BaPdAgGa (R3m)

This crystal was built from BaPdAgIn (R3m) by replacing In by Ga.

Method
r2SCAN: meta-GGA DFT (our DFT code), gave the structure
HSE06: hybrid DFT (our DFT code), relaxed for itself

Computing times, on virtual CPUs of a shared AMD EPYC server
Method | k-points | One run
r2SCAN (our DFT code) | 9×9×9 | 65 s on 1 CPU
TPSS (VASP) | 9×9×9 | not given
HSE06 (our DFT code) | 7×7×7 | 45 s on 4 CPUs
HISS+SOC (our DFT code) | 7×7×7 | 3 min on 12 CPUs
One run is the wall time to compute the 4-atom cell from scratch, at fixed geometry with those k-points, plus any analysis of its bands, orbitals and charges, which differs between methods.

The plasma energy is the unscreened one, from the bands' slopes on the Fermi surface, which was sampled on a fine grid of its own, and not on the k-mesh. It is not the plasmon's energy, which is shifted by transitions between bands. Among metals that have been measured, Drude fits to optical data mostly come within 10% of such values for simple and noble metals. They are up to about 40% lower for transition metals and their compounds, and lower still for strongly correlated ones. The mean over directions is a root mean square, and can be far from the value in any one direction: here the values in the basal plane and along c differ by a factor of up to 3.0. The resistivity is only the part that phonons cause in a perfect, ordered crystal, by the Boltzmann equation with harmonic phonons and no thermal expansion. In tests, half of 74 compounds measured 1.1 to 2 times r2SCAN's value, or 1.2 to 2.1 times PBEsol's, in part from their defects. A quarter measured more, carbides often several times as much, and a few about a third less than was computed. The mean over directions is the inverse of the mean conductivity, and is near a polycrystal's value. HSE06 tends to make a metal's bands too wide and its moments too large, so a GGA is often nearer to measurement.

Structure
The crystal is trigonal (R3m). Its primitive cell in extended XYZ format, in Å:
4
Lattice="4.5102 0 0 -2.2551 -3.9059 0 0 2.604 -5.6971" pbc="T T T"
Pd 0 0 -3.333
Ag 2.255 -1.302 -2.342
Ga 2.255 1.302 -3.1
Ba 2.255 -1.302 -5.669

Properties
Property | r2SCAN | HSE06
Formation energy (eV/atom) | −0.492 | −0.536
Volume per atom (Å³) | 25.09 | 25.48
Resistivity from phonons at 300 K (mean over directions), in μΩ cm | 25.8 | n/a
Drude plasma energy (mean over directions), in eV | 5.13 | n/a

It has no band gap in r2SCAN. It has none in HSE06 or HISS+SOC either. r2SCAN-L in the program VASP has no result, as it failed a test of convergence.

Stability
At 0 K, r2SCAN finds no imaginary vibration in a supercell of 256 atoms.